Relaxed structures: WTiC2

One point defect at a time was put into WTiC2: Ti vacancy; Ti-on-W antisite; Ti interstitial. The perfect cell has 32 atoms. Its lattice was held, and the atoms relaxed.

WTiC2 (P-6m2), relaxed in r2SCAN:
{"group": "P-6m2", "cell": {"a": 3.594, "c": 4.26}, "sites": [["C", "1a", 0, 0, 0], ["C", "1d", "1/3", "2/3", 0.5], ["Ti", "1c", "1/3", "2/3", 0], ["W", "1b", 0, 0, 0.5]]}

A neutral Ti vacancy in WTiC2 (P-6m2), 32-atom cell, relaxed in r2SCAN:
{"group": "P-6m2", "cell": {"a": 7.187, "c": 8.52}, "sites": [["C", "1c", "1/3", "2/3", 0], ["C", "1d", "1/3", "2/3", 0.5], ["C", "2g", 0, 0, 0.2436], ["C", "3j", 0.334, 0.167, 0], ["C", "3k", 0.33, 0.165, 0.5], ["C", "6n", 0.5003, 0.0006, 0.2491], ["Ti", "1b", 0, 0, 0.5], ["Ti", "3j", 0.5008, 0.0016, 0], ["Ti", "3k", 0.5014, 0.0028, 0.5], ["W", "2h", "1/3", "2/3", 0.2484], ["W", "6n", 0.3285, 0.1642, 0.2438]]}

A neutral Ti vacancy in WTiC2 (P-6m2), 32-atom cell, relaxed in PBEsol:
{"group": "P-6m2", "cell": {"a": 7.158, "c": 8.465}, "sites": [["C", "1c", "1/3", "2/3", 0], ["C", "1d", "1/3", "2/3", 0.5], ["C", "2g", 0, 0, 0.2426], ["C", "3j", 0.3324, 0.1662, 0], ["C", "3k", 0.3297, 0.1649, 0.5], ["C", "6n", 0.5004, 0.0008, 0.2493], ["Ti", "1b", 0, 0, 0.5], ["Ti", "3j", 0.501, 0.0019, 0], ["Ti", "3k", 0.5012, 0.0024, 0.5], ["W", "2h", "1/3", "2/3", 0.2487], ["W", "6n", 0.3288, 0.1644, 0.2449]]}

A neutral Ti-on-W antisite in WTiC2 (P-6m2), 32-atom cell, relaxed in r2SCAN:
{"group": "P-6m2", "cell": {"a": 7.187, "c": 8.52}, "sites": [["C", "1e", "2/3", "1/3", 0], ["C", "1f", "2/3", "1/3", 0.5], ["C", "2g", 0, 0, 0.2524], ["C", "3j", 0.1659, 0.3319, 0], ["C", "3k", 0.1703, 0.3407, 0.5], ["C", "6n", 0, 0.5, 0.2501], ["Ti", "1b", 0, 0, 0.5], ["Ti", "2i", "2/3", "1/3", 0.2507], ["Ti", "6n", 0.1662, 0.3325, 0.2493], ["W", "1a", 0, 0, 0], ["W", "3j", 0.5001, 0.0001, 0], ["W", "3k", 0.0012, 0.5006, 0.5]]}

A neutral Ti-on-W antisite in WTiC2 (P-6m2), 32-atom cell, relaxed in PBEsol:
{"group": "P-6m2", "cell": {"a": 7.158, "c": 8.465}, "sites": [["C", "1e", "2/3", "1/3", 0], ["C", "1f", "2/3", "1/3", 0.5], ["C", "2g", 0, 0, 0.2524], ["C", "3j", 0.166, 0.332, 0], ["C", "3k", 0.1699, 0.3398, 0.5], ["C", "6n", 0, 0.5, 0.25], ["Ti", "1b", 0, 0, 0.5], ["Ti", "2i", "2/3", "1/3", 0.2508], ["Ti", "6n", 0.1663, 0.3326, 0.2496], ["W", "1a", 0, 0, 0], ["W", "3j", 0.5001, 0.0001, 0], ["W", "3k", 0.0008, 0.5004, 0.5]]}

A neutral Ti interstitial in WTiC2 (P-6m2), 32-atom cell, relaxed in r2SCAN:
{"group": "P3m1", "cell": {"a": 7.187, "c": 8.52}, "sites": [["C", "1b", "1/3", "2/3", 0.4749], ["C", "1b", "1/3", "2/3", 0.977], ["C", "1c", "2/3", "1/3", 0.2165], ["C", "1c", "2/3", "1/3", 0.716], ["C", "3d", 0.1637, 0.3274, 0.224], ["C", "3d", 0.1687, 0.3373, 0.7252], ["C", "3d", 0.3296, 0.1648, 0.4699], ["C", "3d", 0.3343, 0.1672, 0.9668], ["Ti", "1a", 0, 0, 0.3406], ["Ti", "1b", "1/3", "2/3", 0.2232], ["Ti", "1b", "1/3", "2/3", 0.7314], ["Ti", "3d", 0.3323, 0.1661, 0.7196], ["Ti", "3d", 0.3518, 0.1759, 0.2121], ["W", "1c", "2/3", "1/3", 0.4672], ["W", "1c", "2/3", "1/3", 0.9642], ["W", "3d", 0.1661, 0.3323, 0.9704], ["W", "3d", 0.1742, 0.3485, 0.4837]]}

A neutral Ti interstitial in WTiC2 (P-6m2), 32-atom cell, relaxed in PBEsol:
{"group": "P3m1", "cell": {"a": 7.158, "c": 8.465}, "sites": [["C", "1b", "1/3", "2/3", 0.4755], ["C", "1b", "1/3", "2/3", 0.9775], ["C", "1c", "2/3", "1/3", 0.2161], ["C", "1c", "2/3", "1/3", 0.7154], ["C", "3d", 0.1636, 0.3272, 0.2247], ["C", "3d", 0.1686, 0.3371, 0.7256], ["C", "3d", 0.3287, 0.1644, 0.4693], ["C", "3d", 0.3346, 0.1673, 0.9667], ["Ti", "1a", 0, 0, 0.3379], ["Ti", "1b", "1/3", "2/3", 0.2241], ["Ti", "1b", "1/3", "2/3", 0.7315], ["Ti", "3d", 0.3318, 0.1659, 0.7194], ["Ti", "3d", 0.3527, 0.1763, 0.2121], ["W", "1c", "2/3", "1/3", 0.4671], ["W", "1c", "2/3", "1/3", 0.9635], ["W", "3d", 0.166, 0.332, 0.9717], ["W", "3d", 0.1743, 0.3485, 0.483]]}
